Relaxed structures: Ce2Ni5C3

In Ce2Ni5C3, one C atom in 12 (7-fold site) was replaced by N or Si. All runs used one cell of 40 atoms, in which the atoms and the lattice relaxed.

Ce2Ni5C3 (P4/mbm), spin-polarized, relaxed in PBEsol:
{"group": "P4/mbm", "cell": {"a": 8.195, "c": 3.843}, "sites": [["C", "2b", 0, 0, 0.5], ["C", "4h", 0.0589, 0.4411, 0.5], ["Ce", "4g", 0.1574, 0.6574, 0], ["Ni", "2a", 0, 0, 0], ["Ni", "8j", 0.078, 0.2116, 0.5]]}

Ce2Ni5C3 (P4/mbm), spin-polarized, relaxed in r2SCAN (doubtful):
{"group": "P4/mbm", "cell": {"a": 8.221, "c": 3.944}, "sites": [["C", "2b", 0, 0, 0.5], ["C", "4h", 0.0584, 0.4416, 0.5], ["Ce", "4g", 0.1594, 0.6594, 0], ["Ni", "2a", 0, 0, 0], ["Ni", "8j", 0.0767, 0.2121, 0.5]]}

Si substituting for C (7-fold site) in Ce2Ni5C3 (P4/mbm), 1 in 12, spin-polarized, relaxed in PBEsol:
{"group": "Amm2", "cell": {"a": 7.681, "b": 11.809, "c": 11.68}, "sites": [["C", "2a", 0, 0, 0.0734], ["C", "2b", 0.5, 0, 0.0624], ["C", "2b", 0.5, 0, 0.9452], ["C", "4d", 0, 0.0581, 0.4975], ["C", "4d", 0, 0.2434, 0.2414], ["C", "4e", 0.5, 0.0579, 0.5025], ["C", "4e", 0.5, 0.2498, 0.753], ["Ce", "4c", 0.2505, 0, 0.3451], ["Ce", "4c", 0.2508, 0, 0.6611], ["Ce", "8f", 0.2562, 0.1634, 0.0049], ["Ni", "4d", 0, 0.1009, 0.1912], ["Ni", "4d", 0, 0.1143, 0.7915], ["Ni", "4d", 0, 0.1815, 0.39], ["Ni", "4d", 0, 0.1851, 0.5969], ["Ni", "4e", 0.5, 0.1056, 0.1863], ["Ni", "4e", 0.5, 0.1058, 0.8212], ["Ni", "4e", 0.5, 0.1804, 0.6091], ["Ni", "4e", 0.5, 0.1812, 0.3971], ["Ni", "8f", 0.2515, 0.2484, 0.2516], ["Si", "2a", 0, 0, 0.9254]]}
